Relaxed structures: Ga2AlN3

The Al and Ga atoms of Ga2AlN3 were arranged in different patterns on the sites that they share. All patterns used one cell of 12 atoms with 6 of these sites, and the atoms and the lattice relaxed.

Ga2AlN3 (Cc), relaxed in PBE (VASP):
{"group": "Cc", "cell": {"a": 5.51, "b": 9.543, "c": 5.51, "beta": 109.48}, "sites": [["Al", "4a", 0.076, 0.4178, 0.0037], ["Ga", "4a", 0.0753, 0.0835, 0.0034], ["Ga", "4a", 0.0757, 0.2515, 0.5033], ["N", "4a", 0.1947, 0.4216, 0.371], ["N", "4a", 0.1973, 0.255, 0.8819], ["N", "4a", 0.2099, 0.0839, 0.3823]]}

Ga2AlN3 (Cm), relaxed in PBE (VASP):
{"group": "Cm", "cell": {"a": 5.51, "b": 9.545, "c": 5.51, "beta": 109.46}, "sites": [["Al", "4b", 0.3326, 0.1665, 0.9972], ["Ga", "2a", 0.3318, 0, 0.4962], ["Ga", "2a", 0.3326, 0.5, 0.9969], ["Ga", "4b", 0.3326, 0.3321, 0.4962], ["N", "2a", 0.2077, 0.5, 0.6198], ["N", "2a", 0.2142, 0, 0.1162], ["N", "4b", 0.2011, 0.3285, 0.1157], ["N", "4b", 0.2102, 0.1662, 0.6309]]}
